Relaxed structures from a DFT study of Si on O's site in ZrO2 (Pca21)

They can include metastable forms and reference structures, such as a clean host or a free molecule. Learned potentials proposed many of the starting structures, and made any amorphous part.

A periodic cell (O63SiZr32), relaxed in HSE06:
96
Lattice="10.5722 0 0 5.2861 -10.1442 0 5.2861 0 -10.1948" pbc="T T T"
Zr 13.363 -6.277 -10.18
O 9.289 -4.787 -8.951
O 6.774 -0.271 -9.01
O 14.725 -10.028 -8.931
O 11.961 -5.245 -8.901
O 17.214 -5.226 -8.95
O 14.598 -4.885 -8.911
O 12.117 -0.117 -8.942
O 20.116 -9.572 -8.793
O 16.512 -7.953 -8.353
O 13.838 -7.315 -8.378
O 5.986 -2.866 -8.36
O 11.329 -2.849 -8.429
O 13.967 -2.092 -8.408
O 8.452 -7.066 -8.32
O 8.659 -2.187 -8.342
Si 10.646 -8.45 -7.96
Zr 7.706 -3.855 -7.661
Zr 13.07 -3.842 -7.659
Zr 13.145 -9.112 -7.645
Zr 18.294 -8.866 -7.603
Zr 15.657 -6.249 -7.642
Zr 10.309 -6.012 -7.577
Zr 10.459 -1.206 -7.627
Zr 5.2 -1.14 -7.607
O 9.127 -10.003 -6.358
O 6.468 -5.265 -6.389
O 11.792 -5.191 -6.361
O 14.403 -4.902 -6.38
O 11.786 -0.137 -6.398
O 14.489 -10 -6.34
O 9.107 -4.816 -6.347
O 6.659 -0.401 -6.298
O 12.501 -2.838 -5.878
O 4.592 -2.218 -5.852
O 12.559 -7.987 -5.838
O 7.23 -7.949 -5.768
O 15.158 -7.266 -5.826
O 7.246 -2.953 -5.777
O 9.896 -2.202 -5.808
O 9.882 -7.087 -5.572
Zr 10.777 -8.923 -5.205
Zr 16.014 -8.967 -5.081
Zr 13.375 -6.275 -5.107
Zr 8.091 -6.237 -5.064
Zr 5.454 -3.892 -5.102
Zr 10.749 -3.88 -5.059
Zr 8.122 -1.235 -5.067
Zr 13.393 -1.188 -5.111
O 9.377 -9.943 -3.852
O 12.013 -0.185 -3.881
O 14.655 -9.985 -3.801
O 6.694 -5.267 -3.809
O 12.015 -5.245 -3.824
O 9.347 -4.857 -3.792
O 14.642 -4.9 -3.832
O 6.724 -0.162 -3.819
O 11.303 -7.939 -3.279
O 13.938 -7.285 -3.311
O 6.014 -2.874 -3.286
O 11.315 -2.876 -3.285
O 3.372 -2.194 -3.294
O 5.984 -7.997 -3.226
O 8.605 -7.227 -3.206
O 8.653 -2.22 -3.237
Zr 7.822 -8.989 -2.618
Zr 13.036 -8.956 -2.561
Zr 5.108 -6.266 -2.567
Zr 10.401 -6.278 -2.56
Zr 7.763 -3.922 -2.556
Zr 5.143 -1.164 -2.592
Zr 10.413 -1.217 -2.568
Zr 13.072 -3.892 -2.549
O 1.296 -0.251 -1.38
O 9.175 -9.957 -1.291
O 14.425 -9.998 -1.252
O 6.491 -5.262 -1.267
O 11.775 -5.249 -1.293
O 3.86 -4.904 -1.289
O 9.13 -4.895 -1.251
O 6.503 -0.192 -1.282
O 7.241 -7.959 -0.776
O 4.537 -7.275 -0.78
O 4.601 -2.218 -0.771
O 12.497 -7.943 -0.735
O 9.868 -7.259 -0.701
O 1.944 -2.911 -0.719
O 7.225 -2.887 -0.744
O 9.881 -2.184 -0.725
Zr 5.522 -8.966 -0.288
Zr 10.758 -8.959 -0.007
Zr 13.341 -6.243 -0.002
Zr 5.441 -3.898 -0.029
Zr 10.724 -3.9 -0.008
Zr 2.855 -1.222 -0.034
Zr 8.066 -1.247 -0.038

A periodic cell (O63SiZr32, charge -1, net moment 1 μB), relaxed in HSE06:
96
Lattice="10.5722 0 0 5.2861 -10.1442 0 5.2861 0 -10.1948" pbc="T T T"
Zr 13.358 -6.288 -10.177
Zr 18.631 -6.241 -10.192
O 19.914 -9.924 -8.991
O 9.27 -4.762 -8.965
O 6.779 -0.274 -8.999
O 14.704 -10.014 -8.942
O 11.969 -5.245 -8.904
O 17.212 -5.22 -8.944
O 14.609 -4.902 -8.91
O 12.038 -0.162 -8.929
O 16.534 -7.966 -8.361
O 13.877 -7.31 -8.374
O 5.982 -2.853 -8.367
O 11.299 -2.881 -8.391
O 13.943 -2.176 -8.396
O 8.45 -7.071 -8.333
O 8.65 -2.172 -8.333
Si 10.792 -8.312 -7.945
Zr 13.076 -3.861 -7.652
Zr 7.696 -3.838 -7.662
Zr 5.167 -1.093 -7.653
Zr 13.175 -9.092 -7.639
Zr 18.355 -8.901 -7.645
Zr 15.678 -6.261 -7.646
Zr 10.312 -5.942 -7.576
Zr 10.459 -1.201 -7.643
O 9.118 -10.025 -6.36
O 14.514 -9.999 -6.354
O 6.47 -5.26 -6.384
O 14.413 -4.909 -6.375
O 11.813 -0.157 -6.4
O 11.796 -5.201 -6.338
O 9.092 -4.799 -6.327
O 6.647 -0.387 -6.326
O 7.258 -7.957 -5.798
O 15.173 -7.269 -5.826
O 7.237 -2.942 -5.775
O 12.506 -2.856 -5.848
O 4.587 -2.214 -5.84
O 9.903 -2.195 -5.799
O 12.61 -8.032 -5.727
O 9.886 -7.081 -5.542
Zr 10.772 -8.916 -5.206
Zr 16.041 -8.969 -5.107
Zr 13.384 -6.275 -5.091
Zr 8.087 -6.243 -5.062
Zr 5.452 -3.88 -5.101
Zr 10.745 -3.876 -5.051
Zr 8.118 -1.222 -5.089
Zr 13.392 -1.201 -5.106
O 9.365 -9.939 -3.851
O 12.006 -0.184 -3.872
O 14.65 -9.972 -3.837
O 6.701 -5.254 -3.801
O 12.017 -5.25 -3.81
O 9.35 -4.855 -3.776
O 14.647 -4.899 -3.829
O 6.712 -0.175 -3.826
O 5.991 -7.979 -3.263
O 11.287 -7.947 -3.252
O 13.935 -7.265 -3.28
O 6.004 -2.872 -3.271
O 11.31 -2.876 -3.276
O 3.368 -2.194 -3.276
O 8.648 -2.214 -3.255
O 8.59 -7.226 -3.188
Zr 7.796 -8.984 -2.594
Zr 13.027 -8.953 -2.584
Zr 5.115 -6.268 -2.557
Zr 10.392 -6.275 -2.555
Zr 5.138 -1.157 -2.589
Zr 10.402 -1.199 -2.581
Zr 7.761 -3.902 -2.536
Zr 13.067 -3.895 -2.54
O 1.276 -0.256 -1.365
O 9.164 -9.956 -1.292
O 14.419 -9.993 -1.327
O 6.49 -5.266 -1.262
O 11.766 -5.25 -1.283
O 3.862 -4.9 -1.291
O 6.504 -0.184 -1.282
O 9.123 -4.9 -1.243
O 4.538 -7.276 -0.77
O 4.603 -2.205 -0.757
O 7.21 -7.97 -0.749
O 12.502 -7.95 -0.726
O 9.858 -7.265 -0.7
O 1.946 -2.916 -0.712
O 7.227 -2.886 -0.723
O 9.877 -2.187 -0.745
Zr 5.459 -8.996 -0.228
Zr 10.756 -8.96 -0.007
Zr 5.455 -3.881 -0.027
Zr 10.711 -3.891 0
Zr 2.84 -1.217 -0.034
Zr 8.096 -1.188 -0.01

A periodic cell (O63SiZr32, charge -2), relaxed in HSE06:
96
Lattice="10.5722 0 0 5.2861 -10.1442 0 5.2861 0 -10.1948" pbc="T T T"
Zr 16.055 -8.957 -10.193
Zr 13.351 -6.295 -10.179
Zr 18.626 -6.229 -10.19
Zr 15.985 -3.874 -10.193
O 19.857 -10.104 -9.095
O 17.209 -5.188 -8.954
O 9.276 -4.741 -8.971
O 6.79 -0.233 -8.999
O 14.701 -9.995 -8.947
O 11.975 -5.234 -8.914
O 14.619 -4.913 -8.92
O 12.028 -0.166 -8.936
O 16.565 -7.955 -8.375
O 13.904 -7.29 -8.362
O 11.293 -2.882 -8.389
O 5.995 -2.826 -8.384
O 13.939 -2.232 -8.405
O 8.412 -6.986 -8.327
O 8.654 -2.156 -8.333
Si 10.748 -8.323 -7.883
Zr 18.469 -8.885 -7.669
Zr 15.705 -6.261 -7.661
Zr 13.085 -3.869 -7.657
Zr 7.703 -3.828 -7.671
Zr 10.474 -1.177 -7.659
Zr 5.159 -1.056 -7.669
Zr 13.162 -9.037 -7.614
Zr 10.334 -5.958 -7.588
O 9.117 -10.06 -6.352
O 14.534 -9.993 -6.367
O 6.488 -5.255 -6.392
O 14.432 -4.909 -6.38
O 11.837 -0.165 -6.405
O 11.81 -5.218 -6.333
O 9.108 -4.797 -6.331
O 6.659 -0.38 -6.33
O 7.295 -7.96 -5.812
O 15.198 -7.264 -5.829
O 7.245 -2.938 -5.78
O 12.511 -2.874 -5.841
O 4.59 -2.221 -5.835
O 9.909 -2.192 -5.802
O 12.669 -8.06 -5.626
O 9.915 -7.065 -5.494
Zr 10.79 -8.913 -5.204
Zr 16.068 -8.974 -5.134
Zr 13.401 -6.267 -5.084
Zr 8.099 -6.242 -5.068
Zr 5.457 -3.879 -5.11
Zr 10.749 -3.876 -5.059
Zr 8.126 -1.21 -5.106
Zr 13.389 -1.208 -5.109
O 14.655 -9.962 -3.861
O 9.364 -9.936 -3.853
O 12.005 -0.181 -3.867
O 6.709 -5.253 -3.81
O 12.018 -5.251 -3.807
O 14.653 -4.898 -3.832
O 9.351 -4.847 -3.777
O 6.709 -0.184 -3.83
O 5.993 -7.971 -3.282
O 5.995 -2.876 -3.268
O 11.309 -2.871 -3.285
O 3.364 -2.193 -3.269
O 8.636 -2.205 -3.268
O 11.274 -7.957 -3.222
O 8.58 -7.221 -3.174
O 13.935 -7.246 -3.25
Zr 7.783 -8.979 -2.582
Zr 13.029 -8.951 -2.603
Zr 5.119 -6.271 -2.551
Zr 10.383 -6.274 -2.556
Zr 5.13 -1.152 -2.595
Zr 10.396 -1.187 -2.592
Zr 7.76 -3.9 -2.543
Zr 13.058 -3.89 -2.538
O 14.409 -9.992 -1.365
O 1.256 -0.252 -1.353
O 9.157 -9.957 -1.296
O 6.483 -5.28 -1.268
O 11.753 -5.238 -1.285
O 3.859 -4.892 -1.296
O 6.501 -0.184 -1.291
O 9.11 -4.914 -1.249
O 4.603 -2.192 -0.75
O 9.858 -2.203 -0.785
O 7.198 -7.979 -0.744
O 12.517 -7.953 -0.721
O 4.544 -7.267 -0.745
O 9.856 -7.266 -0.695
O 1.945 -2.904 -0.716
O 7.22 -2.924 -0.735
Zr 5.42 -9.006 -0.158
Zr 5.452 -3.877 -0.034
Zr 2.833 -1.197 -0.027
Zr 8.065 -1.193 -0.04

A periodic cell (O63SiZr32, charge +4), relaxed in DD-RSH-CAM:
96
Lattice="10.5722 0 0 5.2861 -10.1442 0 5.2861 0 -10.1948" pbc="T T T"
Zr 15.991 -3.89 -10.19
O 6.689 -0.059 -8.953
O 14.682 -10.002 -8.902
O 19.954 -9.953 -8.918
O 17.276 -5.238 -8.9
O 14.664 -4.974 -8.921
O 9.24 -4.814 -8.95
O 12.008 -0.205 -8.919
O 12.101 -5.427 -8.801
O 8.566 -7.365 -8.493
O 16.494 -7.947 -8.405
O 11.299 -2.964 -8.398
O 5.998 -2.817 -8.436
O 13.947 -2.206 -8.439
O 8.619 -2.144 -8.372
O 13.69 -7.268 -8.267
Zr 13.197 -9.276 -7.61
Zr 18.263 -9.028 -7.613
Zr 9.877 -6.214 -7.611
Zr 15.758 -6.239 -7.573
Zr 7.68 -3.801 -7.645
Zr 13.13 -3.824 -7.631
Zr 10.447 -1.283 -7.617
Zr 5.09 -1.169 -7.638
Si 12.27 -6.743 -7.538
O 11.856 -5.453 -6.453
O 9.091 -10.014 -6.375
O 14.407 -4.939 -6.351
O 11.758 -0.198 -6.361
O 6.489 -0.112 -6.392
O 14.445 -10.088 -6.317
O 6.452 -5.21 -6.336
O 9.044 -4.893 -6.312
O 12.569 -7.781 -6.14
O 17.744 -7.927 -5.876
O 9.737 -7.332 -5.856
O 12.478 -2.921 -5.888
O 7.157 -2.823 -5.863
O 4.523 -2.239 -5.903
O 15.155 -7.316 -5.822
O 9.852 -2.289 -5.85
Zr 10.676 -8.968 -5.096
Zr 5.44 -3.853 -5.064
Zr 10.744 -3.904 -5.058
Zr 13.363 -1.222 -5.084
Zr 16.046 -8.963 -5.046
Zr 8.028 -6.298 -4.973
Zr 8.102 -1.259 -5.019
Zr 13.496 -6.254 -4.938
O 9.395 -9.982 -3.834
O 14.676 -10.005 -3.801
O 6.751 -5.217 -3.753
O 12.071 -5.204 -3.827
O 9.425 -4.96 -3.814
O 14.716 -4.936 -3.792
O 6.732 -0.153 -3.845
O 12.052 -0.159 -3.816
O 11.375 -7.873 -3.466
O 11.316 -2.851 -3.358
O 6.061 -7.917 -3.294
O 8.678 -7.307 -3.251
O 14.008 -7.321 -3.268
O 6.039 -2.828 -3.313
O 3.4 -2.233 -3.337
O 8.679 -2.245 -3.303
Zr 13.041 -8.98 -2.561
Zr 10.445 -6.282 -2.556
Zr 5.132 -1.188 -2.553
Zr 10.429 -1.219 -2.559
Zr 7.773 -8.975 -2.516
Zr 5.161 -6.278 -2.478
Zr 7.768 -3.864 -2.51
Zr 13.067 -3.856 -2.532
O 9.122 -10.007 -1.262
O 14.42 -9.969 -1.28
O 11.757 -5.231 -1.275
O 3.831 -4.923 -1.287
O 9.143 -4.899 -1.295
O 1.187 -0.184 -1.294
O 6.496 -0.172 -1.289
O 6.499 -5.234 -1.2
O 12.421 -7.908 -0.84
O 1.893 -2.852 -0.775
O 4.528 -2.244 -0.765
O 9.823 -2.222 -0.779
O 7.143 -7.939 -0.706
O 4.538 -7.28 -0.703
O 9.807 -7.316 -0.748
O 7.172 -2.858 -0.741
Zr 5.369 -9.028 -0.116
Zr 8.114 -6.248 -0.117
Zr 13.291 -6.234 -0.076
Zr 10.744 -8.975 -0.002
Zr 5.407 -3.854 -0.004
Zr 2.788 -1.209 -0.018
Zr 8.091 -1.196 -0.02

A periodic cell (O63SiZr32, charge +3, net moment 1 μB), relaxed in DD-RSH-CAM:
96
Lattice="10.5722 0 0 5.2861 -10.1442 0 5.2861 0 -10.1948" pbc="T T T"
Zr 13.377 -6.268 -10.184
Zr 10.721 -3.882 -10.19
O 6.802 -0.069 -8.952
O 14.702 -10.008 -8.916
O 20.175 -9.88 -8.928
O 12.003 -5.262 -8.862
O 17.321 -5.292 -8.924
O 9.349 -4.995 -8.916
O 14.645 -4.885 -8.913
O 12.014 -0.177 -8.912
O 16.509 -7.877 -8.408
O 13.827 -7.289 -8.386
O 6.042 -2.909 -8.45
O 11.314 -2.884 -8.408
O 8.672 -2.249 -8.427
O 13.984 -2.132 -8.385
O 8.845 -7.535 -8.147
Si 10.044 -8.687 -7.841
Zr 7.769 -3.913 -7.664
Zr 13.123 -9.015 -7.586
Zr 15.645 -6.193 -7.608
Zr 13.076 -3.837 -7.638
Zr 5.256 -1.34 -7.614
Zr 10.384 -1.252 -7.637
Zr 17.938 -8.931 -7.525
Zr 10.47 -6.054 -7.507
O 9.254 -9.648 -6.585
O 14.418 -9.992 -6.351
O 6.487 -5.224 -6.377
O 9.157 -4.864 -6.387
O 14.425 -4.861 -6.357
O 11.816 -5.142 -6.322
O 6.55 -0.226 -6.341
O 11.712 -0.15 -6.327
O 15.13 -7.263 -5.855
O 7.17 -2.847 -5.918
O 12.494 -2.796 -5.868
O 4.559 -2.132 -5.868
O 7.131 -7.904 -5.764
O 12.548 -7.905 -5.84
O 9.832 -2.215 -5.847
O 9.913 -7.114 -5.677
Zr 10.837 -8.874 -5.092
Zr 8.114 -6.24 -5.058
Zr 13.408 -6.237 -5.051
Zr 5.472 -3.871 -5.081
Zr 8.076 -1.211 -5.079
Zr 15.948 -8.919 -4.977
Zr 10.745 -3.833 -5.032
Zr 13.37 -1.201 -5.044
O 9.396 -9.969 -3.912
O 14.653 -10.006 -3.789
O 6.735 -5.218 -3.813
O 12.041 -5.209 -3.801
O 9.373 -4.881 -3.81
O 14.686 -4.894 -3.812
O 6.751 -0.127 -3.813
O 12.036 -0.14 -3.848
O 11.337 -7.911 -3.27
O 8.654 -7.264 -3.289
O 13.982 -7.295 -3.317
O 6.046 -2.823 -3.343
O 11.337 -2.843 -3.304
O 3.382 -2.197 -3.341
O 8.671 -2.244 -3.308
O 6.001 -7.967 -3.208
Zr 7.83 -8.969 -2.599
Zr 10.407 -6.262 -2.552
Zr 5.159 -1.165 -2.58
Zr 13.065 -8.946 -2.525
Zr 5.14 -6.242 -2.535
Zr 7.781 -3.889 -2.535
Zr 13.082 -3.865 -2.541
Zr 10.4 -1.23 -2.547
O 9.169 -9.969 -1.303
O 14.43 -10.012 -1.265
O 11.807 -5.269 -1.275
O 3.846 -4.904 -1.278
O 9.147 -4.905 -1.266
O 1.292 -0.254 -1.349
O 6.5 -0.171 -1.279
O 6.485 -5.221 -1.247
O 7.22 -7.93 -0.782
O 4.526 -7.278 -0.776
O 9.845 -7.282 -0.753
O 1.924 -2.888 -0.751
O 4.565 -2.23 -0.799
O 9.843 -2.229 -0.756
O 12.506 -7.948 -0.705
O 7.201 -2.854 -0.739
Zr 5.518 -8.973 -0.294
Zr 13.352 -6.227 -0.077
Zr 10.714 -8.971 -0.041
Zr 10.74 -3.914 -0.042
Zr 2.835 -1.194 -0.017
Zr 8.077 -1.233 -0.005

A periodic cell (O63SiZr32, charge +2), relaxed in DD-RSH-CAM:
96
Lattice="10.5722 0 0 5.2861 -10.1442 0 5.2861 0 -10.1948" pbc="T T T"
Zr 13.381 -6.267 -10.181
Zr 10.727 -3.869 -10.194
O 14.697 -9.997 -8.909
O 20.082 -9.811 -8.876
O 17.315 -5.263 -8.913
O 12.01 -5.247 -8.856
O 9.333 -4.928 -8.923
O 14.66 -4.901 -8.906
O 12.037 -0.183 -8.915
O 6.732 -0.027 -8.947
O 16.609 -7.895 -8.395
O 13.866 -7.315 -8.401
O 11.291 -2.888 -8.395
O 6.01 -2.85 -8.412
O 8.64 -2.204 -8.392
O 13.959 -2.146 -8.428
O 8.925 -7.473 -8.152
Si 10.316 -8.516 -8.127
Zr 7.721 -3.858 -7.651
Zr 13.119 -9.016 -7.57
Zr 15.666 -6.238 -7.615
Zr 13.092 -3.827 -7.626
Zr 5.164 -1.225 -7.574
Zr 10.391 -1.23 -7.631
Zr 18.124 -9.008 -7.523
Zr 10.424 -5.946 -7.502
O 9.063 -10.013 -6.361
O 14.408 -9.992 -6.351
O 6.48 -5.247 -6.375
O 14.407 -4.907 -6.363
O 9.147 -4.821 -6.377
O 11.686 -0.13 -6.363
O 11.804 -5.14 -6.303
O 6.573 -0.311 -6.304
O 12.525 -7.928 -5.855
O 15.13 -7.286 -5.861
O 12.491 -2.798 -5.879
O 4.569 -2.243 -5.876
O 7.177 -7.924 -5.78
O 7.212 -2.904 -5.847
O 9.853 -2.2 -5.828
O 9.899 -7.116 -5.713
Zr 10.762 -8.92 -5.199
Zr 8.116 -6.254 -5.065
Zr 13.39 -6.252 -5.057
Zr 5.47 -3.891 -5.077
Zr 8.082 -1.221 -5.066
Zr 13.387 -1.196 -5.056
Zr 15.972 -8.937 -5.022
Zr 10.752 -3.818 -5.015
O 12.035 -0.146 -3.864
O 9.41 -9.962 -3.841
O 14.654 -10.005 -3.81
O 6.742 -5.25 -3.801
O 12.051 -5.204 -3.79
O 9.385 -4.889 -3.804
O 14.683 -4.909 -3.815
O 6.741 -0.148 -3.807
O 11.327 -7.902 -3.324
O 8.654 -7.266 -3.292
O 13.973 -7.3 -3.334
O 6.043 -2.846 -3.314
O 11.348 -2.835 -3.295
O 8.682 -2.252 -3.29
O 3.406 -2.206 -3.308
O 5.993 -7.982 -3.211
Zr 7.849 -8.982 -2.612
Zr 13.028 -8.939 -2.562
Zr 10.418 -6.276 -2.554
Zr 5.158 -1.166 -2.564
Zr 10.401 -1.218 -2.565
Zr 5.137 -6.246 -2.548
Zr 7.777 -3.906 -2.539
Zr 13.086 -3.857 -2.528
O 1.304 -0.274 -1.362
O 9.161 -9.964 -1.276
O 14.418 -10.01 -1.294
O 11.792 -5.253 -1.265
O 3.841 -4.896 -1.276
O 9.13 -4.906 -1.255
O 6.495 -0.154 -1.267
O 6.477 -5.222 -1.242
O 7.219 -7.918 -0.817
O 4.502 -7.259 -0.809
O 7.193 -2.845 -0.752
O 4.56 -2.213 -0.759
O 9.85 -2.217 -0.757
O 12.495 -7.918 -0.739
O 9.851 -7.283 -0.744
O 1.933 -2.885 -0.721
Zr 5.504 -8.949 -0.383
Zr 13.34 -6.212 -0.07
Zr 10.734 -8.958 -0.005
Zr 10.737 -3.888 -0.008
Zr 2.825 -1.177 -0.005
Zr 8.075 -1.228 -0.032

A periodic cell (O63SiZr32, charge +1, net moment 1 μB), relaxed in DD-RSH-CAM:
96
Lattice="10.5722 0 0 5.2861 -10.1442 0 5.2861 0 -10.1948" pbc="T T T"
Zr 13.375 -6.277 -10.174
Zr 10.731 -3.867 -10.191
Zr 16.027 -3.89 -10.186
O 6.745 -0.145 -8.963
O 14.688 -10.003 -8.918
O 20.039 -9.771 -8.865
O 17.317 -5.272 -8.904
O 12.036 -5.207 -8.868
O 9.326 -4.89 -8.945
O 14.669 -4.911 -8.9
O 12.03 -0.182 -8.924
O 16.591 -7.913 -8.393
O 13.847 -7.322 -8.394
O 6.004 -2.856 -8.393
O 11.303 -2.867 -8.401
O 8.649 -2.213 -8.387
O 13.964 -2.135 -8.431
O 8.855 -7.428 -8.23
Si 10.344 -8.387 -8.109
Zr 13.067 -9.037 -7.59
Zr 18.162 -9.007 -7.556
Zr 15.669 -6.25 -7.614
Zr 7.723 -3.863 -7.64
Zr 13.103 -3.814 -7.62
Zr 5.168 -1.168 -7.601
Zr 10.389 -1.222 -7.633
Zr 10.45 -5.912 -7.519
O 14.397 -9.993 -6.363
O 6.463 -5.247 -6.373
O 14.407 -4.909 -6.364
O 11.693 -0.129 -6.377
O 9.061 -10.027 -6.347
O 11.831 -5.137 -6.279
O 9.108 -4.825 -6.337
O 6.572 -0.33 -6.296
O 15.128 -7.283 -5.854
O 12.484 -2.792 -5.88
O 4.566 -2.244 -5.884
O 7.181 -7.928 -5.806
O 12.523 -7.946 -5.847
O 7.215 -2.907 -5.83
O 9.857 -2.198 -5.824
O 9.877 -7.131 -5.679
Zr 10.751 -8.918 -5.203
Zr 8.112 -6.259 -5.07
Zr 13.385 -6.257 -5.065
Zr 5.464 -3.882 -5.085
Zr 8.083 -1.219 -5.067
Zr 13.39 -1.202 -5.058
Zr 15.981 -8.944 -5.045
Zr 10.742 -3.83 -5.018
O 12.031 -0.152 -3.868
O 9.405 -9.964 -3.835
O 14.659 -10.004 -3.815
O 6.739 -5.248 -3.799
O 12.045 -5.216 -3.779
O 9.387 -4.888 -3.784
O 14.679 -4.913 -3.818
O 6.743 -0.152 -3.802
O 11.32 -7.91 -3.309
O 8.644 -7.264 -3.266
O 13.966 -7.301 -3.331
O 6.039 -2.849 -3.311
O 11.345 -2.842 -3.295
O 8.681 -2.253 -3.287
O 3.403 -2.216 -3.305
O 6 -7.973 -3.245
Zr 7.836 -8.982 -2.607
Zr 13.026 -8.938 -2.56
Zr 5.135 -6.255 -2.555
Zr 5.157 -1.168 -2.567
Zr 10.402 -1.219 -2.568
Zr 10.415 -6.278 -2.543
Zr 7.776 -3.912 -2.538
Zr 13.082 -3.875 -2.523
O 1.298 -0.276 -1.367
O 9.157 -9.971 -1.278
O 14.412 -10.02 -1.293
O 11.784 -5.256 -1.252
O 3.837 -4.918 -1.281
O 6.49 -0.158 -1.268
O 6.471 -5.231 -1.242
O 9.121 -4.91 -1.243
O 7.213 -7.933 -0.806
O 4.511 -7.282 -0.818
O 7.202 -2.845 -0.758
O 4.571 -2.223 -0.769
O 9.859 -2.218 -0.753
O 12.494 -7.925 -0.735
O 9.847 -7.286 -0.731
O 1.938 -2.897 -0.721
Zr 5.493 -8.976 -0.344
Zr 10.729 -8.963 -0.002
Zr 13.361 -6.231 -0.039
Zr 2.827 -1.193 -0.009
Zr 8.075 -1.225 -0.03

A periodic cell (O63SiZr32), relaxed in DD-RSH-CAM:
96
Lattice="10.5722 0 0 5.2861 -10.1442 0 5.2861 0 -10.1948" pbc="T T T"
Zr 16.042 -8.955 -10.186
Zr 13.357 -6.283 -10.168
Zr 18.619 -6.243 -10.185
Zr 16.009 -3.899 -10.189
O 6.799 -0.266 -8.994
O 14.747 -10.041 -8.916
O 11.981 -5.229 -8.892
O 17.234 -5.209 -8.943
O 14.616 -4.899 -8.904
O 9.306 -4.8 -8.944
O 12.145 -0.094 -8.941
O 9.573 -9.577 -8.78
O 11.348 -2.824 -8.456
O 16.524 -7.934 -8.371
O 13.849 -7.335 -8.402
O 5.999 -2.849 -8.382
O 8.673 -2.21 -8.365
O 13.982 -2.107 -8.43
O 8.46 -7.087 -8.342
Si 10.662 -8.449 -7.972
Zr 7.707 -3.85 -7.651
Zr 13.156 -9.108 -7.629
Zr 18.297 -8.864 -7.597
Zr 15.657 -6.252 -7.627
Zr 10.304 -6.006 -7.558
Zr 13.071 -3.839 -7.646
Zr 10.457 -1.217 -7.608
Zr 5.205 -1.148 -7.59
O 6.44 -5.248 -6.381
O 14.376 -4.92 -6.373
O 11.768 -0.12 -6.398
O 9.115 -10.015 -6.349
O 14.472 -10.019 -6.325
O 11.768 -5.167 -6.349
O 9.077 -4.837 -6.337
O 6.637 -0.391 -6.278
O 12.486 -2.81 -5.903
O 4.577 -2.24 -5.877
O 12.551 -7.966 -5.847
O 7.215 -7.928 -5.793
O 15.144 -7.288 -5.85
O 7.232 -2.935 -5.801
O 9.879 -2.223 -5.83
O 9.869 -7.1 -5.582
Zr 10.784 -8.917 -5.194
Zr 16.015 -8.965 -5.071
Zr 13.375 -6.277 -5.089
Zr 5.454 -3.884 -5.088
Zr 8.112 -1.235 -5.056
Zr 13.395 -1.191 -5.099
Zr 8.092 -6.249 -5.048
Zr 10.745 -3.876 -5.044
O 12.041 -0.162 -3.879
O 9.402 -9.958 -3.842
O 14.679 -10.004 -3.789
O 6.719 -5.247 -3.8
O 12.041 -5.225 -3.816
O 9.372 -4.875 -3.778
O 14.668 -4.917 -3.826
O 6.748 -0.145 -3.801
O 6.004 -7.971 -3.26
O 11.32 -7.917 -3.301
O 13.953 -7.304 -3.33
O 11.334 -2.852 -3.31
O 6.032 -2.85 -3.313
O 3.39 -2.217 -3.32
O 8.669 -2.244 -3.261
O 8.621 -7.248 -3.222
Zr 7.828 -8.989 -2.606
Zr 5.113 -6.267 -2.559
Zr 5.148 -1.169 -2.58
Zr 10.41 -1.228 -2.554
Zr 13.038 -8.947 -2.544
Zr 10.404 -6.285 -2.543
Zr 7.769 -3.918 -2.544
Zr 13.075 -3.886 -2.538
O 1.272 -0.233 -1.38
O 9.152 -9.977 -1.278
O 6.467 -5.246 -1.261
O 11.752 -5.232 -1.284
O 3.836 -4.92 -1.282
O 6.481 -0.177 -1.271
O 14.404 -10.015 -1.239
O 9.106 -4.913 -1.24
O 7.219 -7.939 -0.8
O 12.477 -7.921 -0.755
O 4.519 -7.296 -0.81
O 7.205 -2.87 -0.768
O 4.586 -2.241 -0.794
O 9.86 -2.212 -0.75
O 9.851 -7.281 -0.721
O 1.93 -2.888 -0.743
Zr 5.509 -8.96 -0.292
Zr 5.436 -3.896 -0.016
Zr 8.055 -1.254 -0.029
Zr 2.855 -1.23 -0.017
